Relaxed structures: Sc2S

In Sc2S, every S atom was replaced by O, Se or Te. Each began in the structure of Sc2S, and the atoms and the lattice relaxed within its symmetry.

Sc2O (P63mc), relaxed in LDA (VASP):
{"group": "P6_3mc", "cell": {"a": 3.159, "c": 10.222}, "sites": [["O", "2b", "1/3", "2/3", 0.8668], ["Sc", "2a", 0, 0, 0.4837], ["Sc", "2b", "1/3", "2/3", 0.2491]]}

Sc2O (P63mc), relaxed in r2SCAN+D3(BJ)-ATM (our DFT code):
{"group": "P6_3mc", "cell": {"a": 3.205, "c": 10.382}, "sites": [["O", "2b", "1/3", "2/3", 0.8672], ["Sc", "2a", 0, 0, 0.4847], ["Sc", "2b", "1/3", "2/3", 0.2477]]}

Sc2O (P63mc), relaxed in HSE06 (our DFT code):
{"group": "P6_3mc", "cell": {"a": 3.221, "c": 10.361}, "sites": [["O", "2b", "1/3", "2/3", 0.868], ["Sc", "2a", 0, 0, 0.4831], ["Sc", "2b", "1/3", "2/3", 0.2485]]}

Sc2Se (P63mc), relaxed in LDA (VASP):
{"group": "P6_3mc", "cell": {"a": 3.57, "c": 11.529}, "sites": [["Sc", "2a", 0, 0, 0.0076], ["Sc", "2b", "1/3", "2/3", 0.2259], ["Se", "2b", "1/3", "2/3", 0.8661]]}

Sc2Se (P63mc), relaxed in r2SCAN+D3(BJ)-ATM (our DFT code):
{"group": "P6_3mc", "cell": {"a": 3.617, "c": 11.829}, "sites": [["Sc", "2a", 0, 0, 0.0084], ["Sc", "2b", "1/3", "2/3", 0.2249], ["Se", "2b", "1/3", "2/3", 0.8663]]}

Sc2Se (P63mc), relaxed in HSE06 (our DFT code):
{"group": "P6_3mc", "cell": {"a": 3.618, "c": 11.915}, "sites": [["Sc", "2a", 0, 0, 0.0083], ["Sc", "2b", "1/3", "2/3", 0.2248], ["Se", "2b", "1/3", "2/3", 0.8665]]}

Sc2Te (P63mc), unstable to distortion according to a learned potential, relaxed in LDA (VASP):
{"group": "P6_3mc", "cell": {"a": 3.729, "c": 12.223}, "sites": [["Sc", "2a", 0, 0, 0.0179], ["Sc", "2b", "1/3", "2/3", 0.2155], ["Te", "2b", "1/3", "2/3", 0.8662]]}

Sc2Te (P63mc), unstable to distortion according to a learned potential, relaxed in r2SCAN+D3(BJ)-ATM (our DFT code):
{"group": "P6_3mc", "cell": {"a": 3.789, "c": 12.537}, "sites": [["Sc", "2a", 0, 0, 0.0174], ["Sc", "2b", "1/3", "2/3", 0.2159], ["Te", "2b", "1/3", "2/3", 0.8663]]}

Sc2Te (P63mc), unstable to distortion according to a learned potential, relaxed in HSE06 (our DFT code):
{"group": "P6_3mc", "cell": {"a": 3.781, "c": 12.679}, "sites": [["Sc", "2a", 0, 0, 0.0175], ["Sc", "2b", "1/3", "2/3", 0.2156], ["Te", "2b", "1/3", "2/3", 0.8665]]}

Sc2Se (P63mc), held on the lattice of Sc2S, relaxed in LDA (VASP):
{"group": "P6_3mc", "cell": {"a": 3.479, "c": 11.121}, "sites": [["Sc", "2a", 0, 0, 0.0102], ["Sc", "2b", "1/3", "2/3", 0.2233], ["Se", "2b", "1/3", "2/3", 0.8661]]}

Sc2Se (P63mc), held on the lattice of Sc2S, relaxed in r2SCAN+D3(BJ)-ATM (our DFT code):
{"group": "P6_3mc", "cell": {"a": 3.524, "c": 11.379}, "sites": [["Sc", "2a", 0, 0, 0.01], ["Sc", "2b", "1/3", "2/3", 0.2232], ["Se", "2b", "1/3", "2/3", 0.8663]]}

Sc2Se (P63mc), held on the lattice of Sc2S, relaxed in HSE06 (our DFT code):
{"group": "P6_3mc", "cell": {"a": 3.526, "c": 11.43}, "sites": [["Sc", "2a", 0, 0, 0.0097], ["Sc", "2b", "1/3", "2/3", 0.2234], ["Se", "2b", "1/3", "2/3", 0.8665]]}
